Relaxed structures: ZrVC2

Films of ZrVC2 with (11-20) faces were cut to different thicknesses. Each has the bulk's composition, and bare surfaces. Indices refer to the conventional cell of the ordered crystal (R-3m). The in-plane lattice was held at the bulk's, and all atoms relaxed.

The (11-20) surface of ZrVC2 (R-3m), 4.7 Å film, relaxed in r2SCAN (VASP):
12
Lattice="5.4215 0.001 0 -1.8195 5.1251 0 0 0 16.1156" pbc="T T F"
Zr 2.711 0.001 6.491
C 0.646 1.33 6.501
C 2.956 3.796 6.501
V -0.91 2.563 6.812
V 0 0 8.058
C 3.641 1.206 8.058
Zr 1.801 2.563 8.058
C -0.039 3.921 8.058
V -0.91 2.563 9.304
Zr 2.711 0.001 9.625
C 0.646 1.33 9.615
C 2.956 3.796 9.615

The (11-20) surface of ZrVC2 (R-3m), 4.7 Å film, relaxed in PBEsol (VASP):
12
Lattice="5.3797 0.0015 0 -1.8049 5.0842 0 0 0 16.1156" pbc="T T F"
Zr 2.69 0.001 6.506
C 0.644 1.311 6.507
C 2.931 3.775 6.507
V -0.902 2.542 6.801
V 0 0 8.058
C 3.628 1.213 8.058
Zr 1.787 2.543 8.058
C -0.053 3.873 8.058
V -0.902 2.542 9.314
Zr 2.69 0.001 9.61
C 0.644 1.311 9.609
C 2.931 3.775 9.609

The (11-20) surface of ZrVC2 (R-3m), 6.2 Å film, relaxed in r2SCAN (VASP):
16
Lattice="5.4215 0.001 0 -1.8195 5.1251 0 0 0 17.6733" pbc="T T F"
Zr 2.711 0.001 6.437
C 0.673 1.318 6.513
C 2.929 3.808 6.513
V -0.91 2.563 6.855
V 0 0 7.77
C 3.68 1.253 7.955
Zr 1.801 2.563 8.016
C -0.078 3.873 7.955
Zr 2.711 0.001 9.658
C 0.831 1.31 9.719
C 2.771 3.816 9.719
V -0.91 2.563 9.904
V 0 0 10.819
C 3.839 1.246 11.161
Zr 1.801 2.563 11.237
C -0.237 3.88 11.161

The (11-20) surface of ZrVC2 (R-3m), 6.2 Å film, relaxed in PBEsol (VASP):
16
Lattice="5.3797 0.0015 0 -1.8049 5.0842 0 0 0 17.6733" pbc="T T F"
Zr 2.69 0.001 6.477
C 0.661 1.306 6.528
C 2.914 3.779 6.528
V -0.902 2.542 6.871
V 0 0 7.844
C 3.66 1.255 7.999
Zr 1.787 2.543 8.022
C -0.085 3.831 7.999
Zr 2.69 0.001 9.652
C 0.818 1.288 9.674
C 2.757 3.797 9.674
V -0.902 2.542 9.829
V 0 0 10.802
C 3.816 1.237 11.145
C -0.241 3.849 11.145
Zr 1.787 2.543 11.197

The (11-20) surface of ZrVC2 (R-3m), 7.8 Å film, relaxed in r2SCAN (VASP):
20
Lattice="5.4215 0.001 0 -1.8195 5.1251 0 0 0 19.2311" pbc="T T F"
Zr 2.711 0.001 6.474
C 0.65 1.323 6.505
C 2.952 3.803 6.505
V -0.91 2.563 6.83
V 0 0 7.942
C 3.683 1.273 7.99
Zr 1.801 2.563 8.015
C -0.081 3.854 7.99
Zr 2.711 0.001 9.616
C 0.776 1.256 9.616
V -0.91 2.563 9.616
C 2.826 3.87 9.616
C 3.683 1.273 11.241
Zr 1.801 2.563 11.216
C -0.081 3.854 11.241
V 0 0 11.289
V -0.91 2.563 12.401
C 0.65 1.323 12.726
C 2.952 3.803 12.726
Zr 2.711 0.001 12.757

The (11-20) surface of ZrVC2 (R-3m), 7.8 Å film, relaxed in PBEsol (VASP):
20
Lattice="5.3797 0.0015 0 -1.8049 5.0842 0 0 0 19.2311" pbc="T T F"
Zr 2.69 0.001 6.507
C 0.645 1.307 6.524
C 2.93 3.778 6.524
V -0.902 2.542 6.841
V 0 0 7.985
C 3.662 1.269 8.017
Zr 1.787 2.543 8.029
C -0.087 3.817 8.017
Zr 2.69 0.001 9.616
C 0.765 1.24 9.616
V -0.902 2.542 9.616
C 2.809 3.846 9.616
V 0 0 11.247
C 3.662 1.269 11.214
Zr 1.787 2.543 11.202
C -0.087 3.817 11.214
V -0.902 2.542 12.39
Zr 2.69 0.001 12.724
C 0.645 1.307 12.707
C 2.93 3.778 12.707

The (11-20) surface of ZrVC2 (R-3m), 9.3 Å film, relaxed in r2SCAN (VASP):
24
Lattice="5.4215 0.001 0 -1.8195 5.1251 0 0 0 20.7889" pbc="T T F"
Zr 2.711 0.001 6.429
C 0.655 1.324 6.507
C 2.947 3.802 6.507
V -0.91 2.563 6.82
V 0 0 7.868
C 3.681 1.268 7.955
Zr 1.801 2.563 8.009
C -0.079 3.858 7.955
Zr 2.711 0.001 9.59
C 0.777 1.244 9.632
C 2.825 3.882 9.632
V -0.91 2.563 9.783
V 0 0 11.005
C 3.734 1.32 11.157
Zr 1.801 2.563 11.199
C -0.132 3.806 11.157
Zr 2.711 0.001 12.78
C 0.831 1.296 12.834
C 2.771 3.831 12.834
V -0.91 2.563 12.921
V 0 0 13.969
C 3.856 1.239 14.282
C -0.254 3.887 14.282
Zr 1.801 2.563 14.36

The (11-20) surface of ZrVC2 (R-3m), 9.3 Å film, relaxed in PBEsol (VASP):
24
Lattice="5.3797 0.0015 0 -1.8049 5.0842 0 0 0 20.7889" pbc="T T F"
Zr 2.69 0.001 6.479
C 0.647 1.311 6.533
C 2.928 3.775 6.533
V -0.902 2.542 6.843
V 0 0 7.949
C 3.66 1.265 8.001
Zr 1.787 2.543 8.03
C -0.085 3.82 8.001
Zr 2.69 0.001 9.608
C 0.768 1.23 9.623
C 2.807 3.856 9.623
V -0.902 2.542 9.745
V 0 0 11.044
C 3.71 1.314 11.166
Zr 1.787 2.543 11.181
C -0.135 3.772 11.166
Zr 2.69 0.001 12.759
C 0.817 1.278 12.788
V -0.902 2.542 12.84
C 2.758 3.807 12.788
V 0 0 13.946
C 3.831 1.233 14.256
Zr 1.787 2.543 14.31
C -0.256 3.853 14.256
